Relaxed structures: BSiSbN4

In BSiSbN4, every B atom was replaced by Al or Ga. Each began in the structure of BSiSbN4, and the atoms and the lattice relaxed within its symmetry.

BSiSbN4 (R3), relaxed in TM (VASP):
{"group": "R3", "cell": {"a": 4.857, "c": 15.09}, "sites": [["B", "3a", 0, 0, 0.3794], ["N", "3a", 0, 0, 0.8931], ["N", "9b", 0.0528, 0.3535, 0.0484], ["Sb", "3a", 0, 0, 0.7702], ["Si", "3a", 0, 0, 0.0011]]}

BSiSbN4 (R3), relaxed in LDA (SIESTA):
{"group": "R3", "cell": {"a": 4.85, "c": 15.115}, "sites": [["B", "3a", 0, 0, 0.3787], ["N", "3a", 0, 0, 0.8936], ["N", "9b", 0.0523, 0.3533, 0.048], ["Sb", "3a", 0, 0, 0.7712], ["Si", "3a", 0, 0, 0.0015]]}

AlSiSbN4 (R3), unstable to distortion according to a learned potential, relaxed in PBEsol (Quantum ESPRESSO):
{"group": "R3", "cell": {"a": 5.253, "c": 14.792}, "sites": [["Al", "3a", 0, 0, 0.6286], ["N", "3a", 0, 0, 0.1054], ["N", "9b", 0.0258, 0.3514, 0.6172], ["Sb", "3a", 0, 0, 0.2311], ["Si", "3a", 0, 0, 0.994]]}

AlSiSbN4 (R3), unstable to distortion according to a learned potential, relaxed in r2SCAN (VASP):
{"group": "R3", "cell": {"a": 5.24, "c": 14.737}, "sites": [["Al", "3a", 0, 0, 0.6281], ["N", "3a", 0, 0, 0.1054], ["N", "9b", 0.0261, 0.351, 0.6173], ["Sb", "3a", 0, 0, 0.2314], ["Si", "3a", 0, 0, 0.9941]]}

AlSiSbN4 (R3), unstable to distortion according to a learned potential, relaxed in TM (VASP):
{"group": "R3", "cell": {"a": 5.247, "c": 14.781}, "sites": [["Al", "3a", 0, 0, 0.6288], ["N", "3a", 0, 0, 0.1053], ["N", "9b", 0.0267, 0.3512, 0.6172], ["Sb", "3a", 0, 0, 0.2314], ["Si", "3a", 0, 0, 0.994]]}

AlSiSbN4 (R3), unstable to distortion according to a learned potential, relaxed in LDA (SIESTA):
{"group": "R3", "cell": {"a": 5.234, "c": 14.812}, "sites": [["Al", "3a", 0, 0, 0.3695], ["N", "3a", 0, 0, 0.8953], ["N", "9b", 0.01, 0.3162, 0.0494], ["Sb", "3a", 0, 0, 0.7698], ["Si", "3a", 0, 0, 0.0064]]}

GaSiSbN4 (R3), unstable to distortion according to a learned potential, relaxed in PBEsol (Quantum ESPRESSO):
{"group": "R3", "cell": {"a": 5.291, "c": 14.806}, "sites": [["Ga", "3a", 0, 0, 0.6283], ["N", "3a", 0, 0, 0.1058], ["N", "9b", 0.0264, 0.3575, 0.617], ["Sb", "3a", 0, 0, 0.2312], ["Si", "3a", 0, 0, 0.9947]]}

GaSiSbN4 (R3), unstable to distortion according to a learned potential, relaxed in r2SCAN (VASP):
{"group": "R3", "cell": {"a": 5.284, "c": 14.757}, "sites": [["Ga", "3a", 0, 0, 0.3715], ["N", "3a", 0, 0, 0.8944], ["N", "9b", 0.0016, 0.3084, 0.0497], ["Sb", "3a", 0, 0, 0.7687], ["Si", "3a", 0, 0, 0.0054]]}

GaSiSbN4 (R3), unstable to distortion according to a learned potential, relaxed in LDA (SIESTA):
{"group": "R3", "cell": {"a": 5.277, "c": 14.813}, "sites": [["Ga", "3a", 0, 0, 0.3694], ["N", "3a", 0, 0, 0.8949], ["N", "9b", 0.0049, 0.3099, 0.0499], ["Sb", "3a", 0, 0, 0.7694], ["Si", "3a", 0, 0, 0.0058]]}
